Relaxed structures: Pb5S2Se2Te

Films of Pb5S2Se2Te with (11-20) faces were cut to different thicknesses. Each has the bulk's composition, and bare surfaces. Indices refer to the conventional cell of the ordered crystal (R-3m). The in-plane lattice was held at the bulk's, and all atoms relaxed.

The (11-20) surface of Pb5S2Se2Te (R-3m), 4.3 Å film, relaxed in PBEsol (VASP):
20
Lattice="17.7446 0 0 -1.0446 7.3835 0 0 0 15.1522" pbc="T T F"
Te 8.872 0 6.327
Pb -0.522 3.692 6.533
Pb 14.253 0.546 6.575
Pb 2.447 6.838 6.575
Pb 6.644 2.361 6.727
Se 12.184 2.832 6.676
Se 4.516 4.551 6.676
Pb 10.056 5.023 6.727
S 1.482 1.567 6.97
S 15.218 5.816 6.97
S 15.741 2.125 8.183
S 0.959 5.259 8.183
Pb 10.578 1.331 8.425
Pb 6.122 6.052 8.425
Se 5.039 0.859 8.476
Se 11.661 6.524 8.476
Pb 0 0 8.619
Pb 2.969 3.146 8.577
Pb 13.731 4.238 8.577
Te 8.35 3.692 8.825

The (11-20) surface of Pb5S2Se2Te (R-3m), 6.5 Å film, relaxed in PBEsol (VASP):
30
Lattice="17.7446 0 0 -1.0446 7.3835 0 0 0 17.3044" pbc="T T F"
Te 8.872 0 6.361
Pb 14.501 0.456 6.618
Pb 6.49 2.281 6.56
Se 12.026 2.965 6.576
Se 4.674 4.418 6.576
Pb 10.21 5.103 6.56
Pb 2.199 6.927 6.618
S 1.487 1.515 6.68
Pb -0.522 3.692 6.728
S 15.213 5.868 6.68
Pb 0 0 8.652
Se 4.95 0.723 8.652
Pb 10.503 1.388 8.652
S 15.786 2.198 8.652
Pb 3.114 3.143 8.652
Te 8.35 3.692 8.652
Pb 13.586 4.24 8.652
S 0.914 5.186 8.652
Pb 6.197 5.996 8.652
Se 11.75 6.66 8.652
S 1.487 1.515 10.624
Pb -0.522 3.692 10.577
S 15.213 5.868 10.624
Pb 14.501 0.456 10.687
Pb 6.49 2.281 10.744
Se 12.026 2.965 10.729
Se 4.674 4.418 10.729
Pb 10.21 5.103 10.744
Pb 2.199 6.927 10.687
Te 8.872 0 10.943

The (11-20) surface of Pb5S2Se2Te (R-3m), 8.6 Å film, relaxed in PBEsol (VASP):
40
Lattice="17.7446 0 0 -1.0446 7.3835 0 0 0 19.4566" pbc="T T F"
Te 8.872 0 6.189
Se 12.24 2.927 6.502
Se 4.46 4.457 6.502
Pb 14.297 0.62 6.626
Pb 6.573 2.291 6.559
Pb -0.522 3.692 6.635
Pb 10.127 5.092 6.559
Pb 2.403 6.764 6.626
S 1.454 1.502 6.819
S 15.246 5.881 6.819
Pb 10.588 1.415 8.281
Pb 6.112 5.968 8.281
S 15.728 2.166 8.357
S 0.972 5.217 8.357
Se 5.092 0.821 8.482
Pb 2.983 3.041 8.496
Pb 13.717 4.342 8.496
Se 11.608 6.563 8.482
Pb 0 0 8.589
Te 8.35 3.692 8.578
Te 8.872 0 10.879
Pb -0.522 3.692 10.868
Pb 14.239 0.65 10.961
Se 12.13 2.871 10.974
Se 4.57 4.513 10.974
Pb 2.461 6.733 10.961
S 1.495 1.526 11.1
S 15.205 5.858 11.1
Pb 6.635 2.276 11.175
Pb 10.065 5.107 11.175
S 15.768 2.189 12.637
S 0.932 5.194 12.637
Pb 0 0 12.822
Pb 2.925 3.072 12.831
Pb 13.775 4.312 12.831
Pb 10.649 1.401 12.898
Pb 6.051 5.983 12.898
Se 4.982 0.765 12.955
Se 11.718 6.618 12.955
Te 8.35 3.692 13.268
